Computed properties of SrPbCu2P2 (P-3m1)

SrPbCu2P2 was built from SrCaCu2As2 (P-3m1) by replacing Ca by Ba, then replacing Ba by Pb, then replacing As by P.

The geometry is from r2SCAN (our DFT code, 500 eV cutoff) under symmetry constraints. Values from the hybrid HSE06 (our DFT code), PBEsol (our DFT code) and the machine-learned potential PET-OMat-S follow a separate relaxation.

Computing times, on virtual CPUs of a shared AMD EPYC server
Method | k-points | One run
r2SCAN (our DFT code) | 10×10×4 | 34 s on 1 CPU
PBEsol (our DFT code) | 10×10×4 | 31 s on 1 CPU
MS2 (GPAW) | 10×10×4 | not given
MN12-SX (VASP) | 8×8×4 | not given
HSE06 (our DFT code) | 8×8×3 | 65 s on 2 CPUs
PET-OMat-S | n/a | under 1 s on 1 CPU
One run is the wall time to compute the 6-atom cell from scratch, at fixed geometry with those k-points, plus any analysis of its bands, orbitals and charges, which differs between methods. MN12-SX (VASP) takes its exact exchange from every second k-point along each axis.

The formation energy's elemental references include orthorhombic P. HSE06 tends to make a metal's bands too wide and its moments too large, so a GGA is often nearer to measurement. The density of states is a broadened average over interpolated bands, and can be 20% or more from the value at the Fermi level itself.

The crystal is trigonal (P-3m1). Its primitive cell in POSCAR format:
SrPbCu2P2
1.0
4.0285 0 0
-2.0142 3.4887 0
0 0 8.6676
Pb Cu P Sr
1 2 2 1
Direct
0 0 0.5
0.3333 0.6667 0.2626
0.6667 0.3333 0.7374
0.3333 0.6667 0.7578
0.6667 0.3333 0.2422
0 0 0

Property | Method and value
Formation energy (eV/atom) | r2SCAN gives −0.508, HSE06 gives −0.476, PBEsol gives −0.454, PET-OMat-S gives −0.445
Volume per atom (Å³) | r2SCAN gives 20.30, HSE06 gives 20.48, PBEsol gives 19.69, PET-OMat-S gives 20.62
Bulk modulus (GPa) | HSE06 gives 72, PBEsol gives 79, PET-OMat-S gives 68
Density of states at E_F (states/eV per atom) | r2SCAN gives 0.24, HSE06 gives 0.10, PBEsol gives 0.29
Shear modulus (GPa) | HSE06 gives 44, PBEsol gives 37, PET-OMat-S gives 38
Debye temperature from elasticity (K) | HSE06 gives 312, PBEsol gives 286, PET-OMat-S gives 293
Highest phonon at Γ (cm⁻¹) | r2SCAN gives 268, HSE06 gives 265, PBEsol gives 289, PET-OMat-S gives 272

It has no band gap in r2SCAN. It has none in MN12-SX or HSE06 either.

At 0 K, r2SCAN finds no imaginary vibration at the zone centre.